Computed properties of CeRu2BP (Cmcm)

This crystal was modelled from YRu2CP (Cmcm) by replacing C by B, then replacing Y by Ce.

How was it computed?
PBEsol: plane-wave DFT, gave the structure
HSE06: hybrid DFT, relaxed for itself
MACE-MPA-0: machine-learned potential, relaxed for itself
r2SCAN: meta-GGA DFT, relaxed for itself

Computing times, on virtual CPUs of a shared AMD EPYC server
Method | k-points | One run
PBEsol | 8×8×4 | 52 s on 1 CPU
r2SCAN | 8×8×4 | 2 min on 1 CPU
HSE06 | 8×8×4 | 2.4 min on 16 CPUs
HISS | 8×8×4 | 2.6 min on 16 CPUs
MACE-MPA-0 | n/a | under 1 s on 1 CPU
One run is the wall time to compute the 10-atom cell from scratch, at fixed geometry with those k-points, plus any analysis of its bands, orbitals and charges, which differs between methods.

The formation energy's elemental references include orthorhombic P. PBEsol: Without U the 4f levels lie too near the Fermi level. HSE06: An open 4f shell can settle in one of several states, which need not be the lowest. r2SCAN: Without U the 4f levels lie too near the Fermi level. HSE06 tends to make a metal's bands too wide and its moments too large, so a GGA is often nearer to measurement. The density of states is a broadened average over interpolated bands, and can be 20% or more from the value at the Fermi level itself.

Where are the atoms?
Orthorhombic, Cmcm (No. 63), with a = 3.896 Å, b = 10.980 Å, c = 7.030 Å
B 4a (0, 0, 0)
P 4c (0, 0.2727, 1/4)
Ce 4c (0, 0.5519, 1/4)
Ru 8f (0, 0.1721, 0.558)

What is known of its stability?
At 0 K, PBEsol finds no imaginary vibration at the zone centre.

What does the calculation predict?
Property | PBEsol | HSE06 | MACE-MPA-0 | r2SCAN
Formation energy (eV/atom) | −0.676 | −0.853 | −0.707 | −0.750
Volume per atom (Å³) | 15.04 | 14.97 | 15.53 | 15.37
Bulk modulus (GPa) | 199 | n/a | 173 | 189
Density of states at E_F (states/eV per atom) | 1.06 | 0.42 | n/a | 0.93
Shear modulus (GPa) | 70 | n/a | 65 | 69
Debye temperature from elasticity (K) | 389 | n/a | 375 | 389
Highest phonon at Γ (cm⁻¹) | 828 | n/a | 774 | 818

It has no band gap in PBEsol, and the states at the Fermi level are mainly Ce f and Ru d. It has none in HSE06 or HISS either.